Relaxed structures: Pd8InGa2

Films of Pd8InGa2 with (001) faces were cut to different thicknesses. Each has the bulk's composition, and bare surfaces. Indices refer to the conventional cell of the ordered crystal (Immm). The in-plane lattice was held at the bulk's, and all atoms relaxed.

Pd8InGa2 (Immm), relaxed in PBEsol:
{"group": "Immm", "cell": {"a": 4.051, "b": 6.841, "c": 12.084}, "sites": [["Ga", "4j", 0, 0.5, 0.1861], ["In", "2b", 0, 0.5, 0.5], ["Pd", "4g", 0, 0.3029, 0], ["Pd", "4i", 0, 0, 0.1511], ["Pd", "8l", 0, 0.2213, 0.3362]]}

The (001) surface of Pd8InGa2 (Immm), 6.1 Å film, relaxed in r2SCAN:
11
Lattice="6.8834 0 0 0 4.0715 0 0 0 17.5037" pbc="T T F"
Ga 0 2.036 6.698
Pd 1.456 0 6.803
Pd 5.428 0 6.803
Pd 3.442 2.036 6.778
In 3.442 0 8.752
Pd 1.462 2.036 8.752
Pd 5.422 2.036 8.752
Pd 1.456 0 10.701
Pd 5.428 0 10.701
Pd 3.442 2.036 10.725
Ga 0 2.036 10.806

The (001) surface of Pd8InGa2 (Immm), 6.1 Å film, relaxed in PBEsol:
11
Lattice="6.8411 0 0 0 4.0509 0 0 0 17.5037" pbc="T T F"
Ga 0 2.025 6.676
Pd 1.45 0 6.834
Pd 5.391 0 6.834
Pd 3.421 2.025 6.807
In 3.421 0 8.752
Pd 1.436 2.025 8.752
Pd 5.405 2.025 8.752
Pd 1.45 0 10.669
Pd 5.391 0 10.669
Pd 3.421 2.025 10.697
Ga 0 2.025 10.827

The (001) surface of Pd8InGa2 (Immm), 12.1 Å film, relaxed in r2SCAN:
22
Lattice="6.8834 0 0 0 4.0715 0 0 0 23.5549" pbc="T T F"
Ga 0 2.036 6.633
Pd 1.431 0 6.79
Pd 5.453 0 6.79
Pd 3.442 2.036 6.823
In 3.442 0 8.664
Pd 1.385 2.036 8.759
Pd 5.498 2.036 8.759
Pd 3.442 2.036 10.591
Pd 1.546 0 10.728
Pd 5.338 0 10.728
Ga 0 2.036 10.988
Ga 3.442 0 12.567
Pd 1.896 2.036 12.827
Pd 4.987 2.036 12.827
Pd 0 0 12.964
Pd 2.057 0 14.796
Pd 4.827 0 14.796
In 0 2.036 14.891
Pd 0 0 16.732
Pd 2.011 2.036 16.765
Pd 4.872 2.036 16.765
Ga 3.442 0 16.922

The (001) surface of Pd8InGa2 (Immm), 12.1 Å film, relaxed in PBEsol:
22
Lattice="6.8411 0 0 0 4.0509 0 0 0 23.5549" pbc="T T F"
Ga 0 2.025 6.649
Pd 1.426 0 6.845
Pd 5.415 0 6.845
Pd 3.421 2.025 6.87
In 3.421 0 8.7
Pd 1.373 2.025 8.783
Pd 5.468 2.025 8.783
Pd 3.421 2.025 10.602
Pd 1.531 0 10.732
Pd 5.31 0 10.732
Ga 0 2.025 11.003
Ga 3.421 0 12.551
Pd 1.889 2.025 12.823
Pd 4.952 2.025 12.823
Pd 0 0 12.953
Pd 2.048 0 14.772
Pd 4.793 0 14.772
In 0 2.025 14.855
Pd 0 0 16.684
Pd 1.994 2.025 16.709
Pd 4.847 2.025 16.709
Ga 3.421 0 16.906

The (001) surface of Pd8InGa2 (Immm), 18.2 Å film, relaxed in r2SCAN:
33
Lattice="6.8834 0 0 0 4.0715 0 0 0 29.6061" pbc="T T F"
Ga 0 2.036 6.611
Pd 1.432 0 6.761
Pd 5.452 0 6.761
Pd 3.442 2.036 6.799
In 3.442 0 8.639
Pd 1.388 2.036 8.737
Pd 5.496 2.036 8.737
Pd 3.442 2.036 10.563
Pd 1.541 0 10.709
Pd 5.342 0 10.709
Ga 0 2.036 10.968
Ga 3.442 0 12.55
Pd 1.914 2.036 12.806
Pd 4.97 2.036 12.806
Pd 0 0 12.955
Pd 2.083 0 14.803
Pd 4.8 0 14.803
In 0 2.036 14.803
Pd 0 0 16.652
Pd 1.914 2.036 16.8
Pd 4.97 2.036 16.8
Ga 3.442 0 17.056
Ga 0 2.036 18.639
Pd 1.541 0 18.897
Pd 5.342 0 18.897
Pd 3.442 2.036 19.044
Pd 1.388 2.036 20.869
Pd 5.496 2.036 20.869
In 3.442 0 20.967
Pd 1.432 0 22.845
Pd 5.452 0 22.845
Pd 3.442 2.036 22.808
Ga 0 2.036 22.995

The (001) surface of Pd8InGa2 (Immm), 18.2 Å film, relaxed in PBEsol:
33
Lattice="6.8411 0 0 0 4.0509 0 0 0 29.6061" pbc="T T F"
Ga 0 2.025 6.653
Pd 1.427 0 6.844
Pd 5.415 0 6.844
Pd 3.421 2.025 6.872
In 3.421 0 8.7
Pd 1.376 2.025 8.786
Pd 5.465 2.025 8.786
Pd 3.421 2.025 10.6
Pd 1.529 0 10.738
Pd 5.312 0 10.738
Ga 0 2.025 11.008
Ga 3.421 0 12.56
Pd 1.903 2.025 12.828
Pd 4.938 2.025 12.828
Pd 0 0 12.967
Pd 2.071 0 14.803
Pd 4.77 0 14.803
In 0 2.025 14.803
Pd 0 0 16.639
Pd 1.903 2.025 16.778
Pd 4.938 2.025 16.778
Ga 3.421 0 17.046
Ga 0 2.025 18.598
Pd 1.529 0 18.869
Pd 5.312 0 18.869
Pd 3.421 2.025 19.006
Pd 1.376 2.025 20.82
Pd 5.465 2.025 20.82
In 3.421 0 20.906
Pd 3.421 2.025 22.734
Pd 1.427 0 22.762
Pd 5.415 0 22.762
Ga 0 2.025 22.953
